Relaxed structures: Au2ZnSiS4

Biaxial strain was applied to Au2ZnSiS4 in the (001) plane. Positive strain is tensile. The atoms and the rest of the lattice relaxed, so that the only stress is the imposed one.

Au2ZnSiS4 (Pmn21), relaxed in HSE06:
{"group": "Pmn2_1", "cell": {"a": 7.447, "b": 7.297, "c": 6.445}, "sites": [["Au", "4b", 0.2064, 0.7433, 0.946], ["S", "2a", 0, 0.3411, 0.6865], ["S", "2a", 0, 0.5919, 0.1746], ["S", "4b", 0.233, 0.173, 0.1025], ["Si", "2a", 0, 0.3303, 0.0161], ["Zn", "2a", 0, 0.643, 0.5661]]}

Au2ZnSiS4 (Pmn21), relaxed in r2SCAN+rVV10:
{"group": "Pmn2_1", "cell": {"a": 7.368, "b": 6.936, "c": 6.398}, "sites": [["Au", "4b", 0.2024, 0.7617, 0.9486], ["S", "2a", 0, 0.3314, 0.6814], ["S", "2a", 0, 0.592, 0.1796], ["S", "4b", 0.2359, 0.1558, 0.0995], ["Si", "2a", 0, 0.3215, 0.0131], ["Zn", "2a", 0, 0.6478, 0.5699]]}

Au2ZnSiS4 (Pmn21), -1.2% biaxial strain in the (001) plane, relaxed in HSE06 (doubtful: two programs disagree under PBEsol):
{"group": "Pmn2_1", "cell": {"a": 7.358, "b": 7.218, "c": 6.473}, "sites": [["Au", "4b", 0.2076, 0.7501, 0.9473], ["S", "2a", 0, 0.3395, 0.6879], ["S", "2a", 0, 0.5925, 0.1744], ["S", "4b", 0.2347, 0.1692, 0.1028], ["Si", "2a", 0, 0.329, 0.016], ["Zn", "2a", 0, 0.6424, 0.5617]]}

Au2ZnSiS4 (Pmn21), -1.2% biaxial strain in the (001) plane, relaxed in PBEsol (doubtful: two programs disagree under PBEsol):
{"group": "Pmn2_1", "cell": {"a": 7.27, "b": 6.799, "c": 6.415}, "sites": [["Au", "4b", 0.2078, 0.7779, 0.9553], ["S", "2a", 0, 0.3289, 0.6786], ["S", "2a", 0, 0.6007, 0.1769], ["S", "4b", 0.2378, 0.1546, 0.1016], ["Si", "2a", 0, 0.3257, 0.0114], ["Zn", "2a", 0, 0.6466, 0.5595]]}

Au2ZnSiS4 (Pmn21), -1.2% biaxial strain in the (001) plane, relaxed in r2SCAN (doubtful: two programs disagree under PBEsol):
{"group": "Pmn2_1", "cell": {"a": 7.341, "b": 7.008, "c": 6.477}, "sites": [["Au", "4b", 0.2041, 0.7595, 0.9468], ["S", "2a", 0, 0.3333, 0.6866], ["S", "2a", 0, 0.5948, 0.1774], ["S", "4b", 0.2362, 0.1612, 0.1016], ["Si", "2a", 0, 0.3255, 0.0144], ["Zn", "2a", 0, 0.6439, 0.565]]}

Au2ZnSiS4 (Pmn21), -1.2% biaxial strain in the (001) plane, relaxed in r2SCAN+rVV10:
{"group": "Pmn2_1", "cell": {"a": 7.284, "b": 6.854, "c": 6.468}, "sites": [["Au", "4b", 0.206, 0.7711, 0.9511], ["S", "2a", 0, 0.3304, 0.6859], ["S", "2a", 0, 0.5968, 0.1776], ["S", "4b", 0.2379, 0.157, 0.1017], ["Si", "2a", 0, 0.3239, 0.0139], ["Zn", "2a", 0, 0.6435, 0.5573]]}

Au2ZnSiS4 (Pmn21), -2.4% biaxial strain in the (001) plane, relaxed in HSE06:
{"group": "Pmn2_1", "cell": {"a": 7.269, "b": 7.13, "c": 6.508}, "sites": [["Au", "4b", 0.2098, 0.7582, 0.9491], ["S", "2a", 0, 0.3379, 0.6898], ["S", "2a", 0, 0.5938, 0.1734], ["S", "4b", 0.2365, 0.1659, 0.1034], ["Si", "2a", 0, 0.3279, 0.0162], ["Zn", "2a", 0, 0.6409, 0.5559]]}

Au2ZnSiS4 (Pmn21), -2.4% biaxial strain in the (001) plane, relaxed in PBEsol:
{"group": "Pmn2_1", "cell": {"a": 7.182, "b": 6.716, "c": 6.497}, "sites": [["Au", "4b", 0.2155, 0.7963, 0.9613], ["S", "2a", 0, 0.3283, 0.6843], ["S", "2a", 0, 0.6088, 0.1708], ["S", "4b", 0.2411, 0.1596, 0.1058], ["Si", "2a", 0, 0.3292, 0.0125], ["Zn", "2a", 0, 0.6383, 0.5383]]}

Au2ZnSiS4 (Pmn21), -2.4% biaxial strain in the (001) plane, relaxed in r2SCAN:
{"group": "Pmn2_1", "cell": {"a": 7.252, "b": 6.922, "c": 6.536}, "sites": [["Au", "4b", 0.2072, 0.7684, 0.949], ["S", "2a", 0, 0.3322, 0.6901], ["S", "2a", 0, 0.5983, 0.1761], ["S", "4b", 0.2382, 0.1608, 0.1033], ["Si", "2a", 0, 0.3266, 0.015], ["Zn", "2a", 0, 0.6404, 0.5543]]}

Au2ZnSiS4 (Pmn21), -2.4% biaxial strain in the (001) plane, relaxed in r2SCAN+rVV10:
{"group": "Pmn2_1", "cell": {"a": 7.195, "b": 6.771, "c": 6.543}, "sites": [["Au", "4b", 0.2106, 0.7816, 0.9532], ["S", "2a", 0, 0.3291, 0.6906], ["S", "2a", 0, 0.6026, 0.1752], ["S", "4b", 0.2401, 0.159, 0.104], ["Si", "2a", 0, 0.3267, 0.0147], ["Zn", "2a", 0, 0.6381, 0.5452]]}

Au2ZnSiS4 (Pmn21), -3.6% biaxial strain in the (001) plane, relaxed in HSE06:
{"group": "Pmn2_1", "cell": {"a": 7.18, "b": 7.043, "c": 6.547}, "sites": [["Au", "4b", 0.2124, 0.7683, 0.9515], ["S", "2a", 0, 0.3363, 0.6919], ["S", "2a", 0, 0.5958, 0.1721], ["S", "4b", 0.2386, 0.1634, 0.1041], ["Si", "2a", 0, 0.3273, 0.0164], ["Zn", "2a", 0, 0.6385, 0.5486]]}

Au2ZnSiS4 (Pmn21), -3.6% biaxial strain in the (001) plane, relaxed in PBEsol:
{"group": "Pmn2_1", "cell": {"a": 7.094, "b": 6.634, "c": 6.575}, "sites": [["Au", "4b", 0.2207, 0.8049, 0.9614], ["S", "2a", 0, 0.3262, 0.6892], ["S", "2a", 0, 0.6147, 0.1685], ["S", "4b", 0.2432, 0.1626, 0.1087], ["Si", "2a", 0, 0.3323, 0.0132], ["Zn", "2a", 0, 0.6319, 0.5291]]}

Au2ZnSiS4 (Pmn21), -3.6% biaxial strain in the (001) plane, relaxed in r2SCAN:
{"group": "Pmn2_1", "cell": {"a": 7.162, "b": 6.837, "c": 6.596}, "sites": [["Au", "4b", 0.2111, 0.7783, 0.9509], ["S", "2a", 0, 0.3307, 0.6939], ["S", "2a", 0, 0.6027, 0.1743], ["S", "4b", 0.2402, 0.1612, 0.105], ["Si", "2a", 0, 0.3283, 0.0156], ["Zn", "2a", 0, 0.6359, 0.5447]]}

Au2ZnSiS4 (Pmn21), -3.6% biaxial strain in the (001) plane, relaxed in r2SCAN+rVV10:
{"group": "Pmn2_1", "cell": {"a": 7.107, "b": 6.688, "c": 6.618}, "sites": [["Au", "4b", 0.216, 0.792, 0.9545], ["S", "2a", 0, 0.3279, 0.6952], ["S", "2a", 0, 0.6086, 0.1727], ["S", "4b", 0.2423, 0.1614, 0.1064], ["Si", "2a", 0, 0.3298, 0.0153], ["Zn", "2a", 0, 0.6321, 0.535]]}

Au2ZnSiS4 (Pmn21), -3.6% biaxial strain in the (001) plane, other dimensions held, relaxed in HSE06:
{"group": "Pmn2_1", "cell": {"a": 7.18, "b": 7.043, "c": 6.444}, "sites": [["Au", "4b", 0.2109, 0.7714, 0.9549], ["S", "2a", 0, 0.3373, 0.6869], ["S", "2a", 0, 0.5916, 0.1735], ["S", "4b", 0.2385, 0.1594, 0.1016], ["Si", "2a", 0, 0.3239, 0.0156], ["Zn", "2a", 0, 0.6419, 0.5513]]}

Au2ZnSiS4 (Pmn21), -3.6% biaxial strain in the (001) plane, other dimensions held, relaxed in PBEsol:
{"group": "Pmn2_1", "cell": {"a": 7.094, "b": 6.634, "c": 6.343}, "sites": [["Au", "4b", 0.2118, 0.7907, 0.9615], ["S", "2a", 0, 0.3255, 0.6774], ["S", "2a", 0, 0.6001, 0.1777], ["S", "4b", 0.2419, 0.1517, 0.1013], ["Si", "2a", 0, 0.3233, 0.0109], ["Zn", "2a", 0, 0.6427, 0.5486]]}

Au2ZnSiS4 (Pmn21), -3.6% biaxial strain in the (001) plane, other dimensions held, relaxed in r2SCAN:
{"group": "Pmn2_1", "cell": {"a": 7.162, "b": 6.837, "c": 6.423}, "sites": [["Au", "4b", 0.2085, 0.7793, 0.9556], ["S", "2a", 0, 0.3319, 0.685], ["S", "2a", 0, 0.5943, 0.1773], ["S", "4b", 0.2402, 0.1549, 0.101], ["Si", "2a", 0, 0.3221, 0.0139], ["Zn", "2a", 0, 0.6422, 0.5508]]}

Au2ZnSiS4 (Pmn21), -3.6% biaxial strain in the (001) plane, other dimensions held, relaxed in r2SCAN+rVV10:
{"group": "Pmn2_1", "cell": {"a": 7.107, "b": 6.688, "c": 6.394}, "sites": [["Au", "4b", 0.2106, 0.7862, 0.9582], ["S", "2a", 0, 0.3279, 0.684], ["S", "2a", 0, 0.5965, 0.1779], ["S", "4b", 0.2418, 0.153, 0.101], ["Si", "2a", 0, 0.3215, 0.0132], ["Zn", "2a", 0, 0.6409, 0.5467]]}
